Relaxed structures: BAs

Biaxial strain was applied to BAs in the (001) plane. Positive strain is tensile. The atoms and the rest of the lattice relaxed, so that the only stress is the imposed one.

BAs (F-43m), -3% biaxial strain in the (001) plane, relaxed in PBEsol (VASP):
{"group": "I-4m2", "cell": {"a": 3.277, "c": 4.853}, "sites": [["As", "2a", 0, 0, 0], ["B", "2d", 0, 0.5, 0.75]]}

BAs (F-43m), -3% biaxial strain in the (001) plane, relaxed in PBE (GPAW):
{"group": "I-4m2", "cell": {"a": 3.301, "c": 4.884}, "sites": [["As", "2a", 0, 0, 0], ["B", "2d", 0, 0.5, 0.75]]}

BAs (F-43m), -3% biaxial strain in the (001) plane, relaxed in r2SCAN (GPAW):
{"group": "I-4m2", "cell": {"a": 3.282, "c": 4.853}, "sites": [["As", "2a", 0, 0, 0], ["B", "2d", 0, 0.5, 0.75]]}

BAs (F-43m), -3% biaxial strain in the (001) plane, relaxed in PBE+D3(BJ) (CP2K):
{"group": "I-4m2", "cell": {"a": 3.276, "c": 4.844}, "sites": [["As", "2a", 0, 0, 0], ["B", "2d", 0, 0.5, 0.75]]}

BAs (F-43m), -1.5% biaxial strain in the (001) plane, relaxed in PBE (GPAW):
{"group": "I-4m2", "cell": {"a": 3.352, "c": 4.848}, "sites": [["As", "2a", 0, 0, 0], ["B", "2d", 0, 0.5, 0.75]]}

BAs (F-43m), -1.5% biaxial strain in the (001) plane, relaxed in r2SCAN (GPAW):
{"group": "I-4m2", "cell": {"a": 3.333, "c": 4.819}, "sites": [["As", "2a", 0, 0, 0], ["B", "2d", 0, 0.5, 0.75]]}

BAs (F-43m), -1.5% biaxial strain in the (001) plane, relaxed in PBE+D3(BJ) (CP2K):
{"group": "I-4m2", "cell": {"a": 3.326, "c": 4.81}, "sites": [["As", "2a", 0, 0, 0], ["B", "2d", 0, 0.5, 0.75]]}

BAs (F-43m), +1.5% biaxial strain in the (001) plane, relaxed in PBE (GPAW):
{"group": "I-4m2", "cell": {"a": 3.454, "c": 4.778}, "sites": [["As", "2a", 0, 0, 0], ["B", "2c", 0, 0.5, 0.25]]}

BAs (F-43m), +1.5% biaxial strain in the (001) plane, relaxed in r2SCAN (GPAW):
{"group": "I-4m2", "cell": {"a": 3.434, "c": 4.751}, "sites": [["As", "2a", 0, 0, 0], ["B", "2c", 0, 0.5, 0.25]]}

BAs (F-43m), +1.5% biaxial strain in the (001) plane, relaxed in PBE+D3(BJ) (CP2K):
{"group": "I-4m2", "cell": {"a": 3.428, "c": 4.741}, "sites": [["As", "2a", 0, 0, 0], ["B", "2c", 0, 0.5, 0.25]]}

BAs (F-43m), +3% biaxial strain in the (001) plane, relaxed in PBE (GPAW):
{"group": "I-4m2", "cell": {"a": 3.505, "c": 4.743}, "sites": [["As", "2a", 0, 0, 0], ["B", "2d", 0, 0.5, 0.75]]}

BAs (F-43m), +3% biaxial strain in the (001) plane, relaxed in r2SCAN (GPAW):
{"group": "I-4m2", "cell": {"a": 3.485, "c": 4.717}, "sites": [["As", "2a", 0, 0, 0], ["B", "2d", 0, 0.5, 0.75]]}

BAs (F-43m), +3% biaxial strain in the (001) plane, relaxed in PBE+D3(BJ) (CP2K):
{"group": "I-4m2", "cell": {"a": 3.478, "c": 4.707}, "sites": [["As", "2a", 0, 0, 0], ["B", "2d", 0, 0.5, 0.75]]}

BAs (F-43m), +3% biaxial strain in the (001) plane, other dimensions held, relaxed in PBE (GPAW):
{"group": "I-4m2", "cell": {"a": 3.505, "c": 4.813}, "sites": [["As", "2a", 0, 0, 0], ["B", "2d", 0, 0.5, 0.75]]}

BAs (F-43m), +3% biaxial strain in the (001) plane, other dimensions held, relaxed in r2SCAN (GPAW):
{"group": "I-4m2", "cell": {"a": 3.485, "c": 4.785}, "sites": [["As", "2a", 0, 0, 0], ["B", "2d", 0, 0.5, 0.75]]}

BAs (F-43m), +3% biaxial strain in the (001) plane, other dimensions held, relaxed in PBE+D3(BJ) (CP2K):
{"group": "I-4m2", "cell": {"a": 3.478, "c": 4.776}, "sites": [["As", "2a", 0, 0, 0], ["B", "2d", 0, 0.5, 0.75]]}
